Relaxed structures: CuGaSSe

One point defect at a time was put into strained CuGaSSe: S vacancy; Se vacancy; S-on-Se antisite. The perfect cell has 32 atoms. Its lattice was held, and the atoms relaxed.

A neutral S vacancy in CuGaSSe (Cc), under +0.75% of biaxial strain in the (001) plane ({001} on the underlying tetragonal axes), 32-atom cell, relaxed in PBE:
31
Lattice="-5.5643 5.5624 0 -2.7522 -8.3175 5.4194 2.8045 8.3698 5.4192" pbc="T T T"
S -1.417 0.019 1.385
Se -4.229 2.787 1.407
Ga -2.75 4.61 2.371
Ga -2.828 -1.285 2.743
Cu -5.507 1.166 2.806
Cu -0.091 1.323 2.76
Se -1.499 2.941 3.921
Se -1.322 -2.739 4.04
S -4.181 5.661 4.025
S 1.438 5.53 4.078
Se -1.369 8.334 4.075
S -4.218 -0.135 4.211
Cu -2.493 -4.497 5.058
Cu -2.986 1.482 5.268
Ga 0.02 4.177 5.39
Ga -5.422 4.255 5.399
Cu -2.951 6.987 5.42
Cu -2.95 12.534 5.447
Ga 0.064 9.788 5.467
Ga -5.422 -1.746 5.782
Se -1.371 0.152 6.685
S -4.125 2.847 6.749
Se -6.926 -0.014 6.814
Se -1.415 5.617 6.769
S -4.141 8.414 6.771
Ga -5.495 1.503 8.086
Ga 0.088 1.505 8.142
Cu -2.759 4.089 8.128
Cu -2.294 -1.107 8.459
S -1.368 2.825 9.466
Se -4.148 5.538 9.52

A neutral Se vacancy in CuGaSSe (Cc), under +0.75% of biaxial strain in the (001) plane ({001} on the underlying tetragonal axes), 32-atom cell, relaxed in PBE:
31
Lattice="-5.5643 5.5624 0 -2.7522 -8.3175 5.4194 2.8045 8.3698 5.4192" pbc="T T T"
S -1.394 0.001 1.374
Se -3.983 2.89 1.539
Cu -5.211 6.423 2.442
Cu -5.582 1.302 2.537
Ga -2.79 -1.339 2.704
Ga -2.28 4.206 3.107
Se -1.358 -2.798 4.043
S -4.253 0.007 3.989
S -4.033 5.559 4.118
S 1.468 5.66 4.089
Se -1.339 8.375 4.102
Ga -0.243 4.269 5.051
Cu -2.914 -4.104 5.43
Ga -5.46 4.218 5.375
Ga -5.481 -1.397 5.457
Cu -2.968 7.112 5.469
Ga 0.103 9.837 5.464
Cu -2.808 12.533 5.527
Cu -3.221 1.138 5.617
S -4.312 8.543 6.615
Se -1.362 0.109 6.714
Se -1.466 5.654 6.745
S -4.07 -2.697 6.813
Se -6.978 0.044 6.813
S -4.143 2.834 6.774
Cu -2.669 -1.433 8.129
Ga 0.065 1.603 8.072
Cu -2.729 4.082 8.123
Ga -5.52 1.519 8.179
S -1.329 2.872 9.486
Se -4.146 5.602 9.461

A neutral S-on-Se antisite in CuGaSSe (Cc), under +0.75% of biaxial strain in the (001) plane ({001} on the underlying tetragonal axes), 32-atom cell, relaxed in PBE:
32
Lattice="-5.5643 5.5624 0 -2.7522 -8.3175 5.4194 2.8045 8.3698 5.4192" pbc="T T T"
S -1.362 0.04 1.386
Se -4.179 2.799 1.373
Ga -2.753 -1.31 2.708
Cu -5.535 1.232 2.699
Ga -2.729 4.232 2.748
Cu -0.051 1.343 2.801
Se -1.352 -2.799 4.062
S -4.124 0.034 4.072
S -1.356 2.83 4.06
S -4.144 5.594 4.059
S 1.431 5.585 4.069
Se -1.346 8.335 4.063
Cu -2.817 1.515 5.32
Cu -2.898 -4.134 5.424
Ga -5.455 -1.354 5.439
Ga -5.461 4.213 5.418
Ga 0.064 4.184 5.379
Cu -2.916 6.999 5.406
Ga 0.107 9.771 5.429
Cu -2.913 12.563 5.435
Se -1.391 0.065 6.75
S -4.109 2.828 6.749
S -4.117 -2.747 6.796
Se -6.95 0.045 6.797
Se -1.393 5.605 6.756
S -4.149 8.391 6.755
Cu -2.703 -1.499 8.121
Ga -5.49 1.51 8.121
Ga 0.053 1.499 8.128
Cu -2.722 4.053 8.121
S -1.325 2.836 9.488
Se -4.106 5.576 9.488
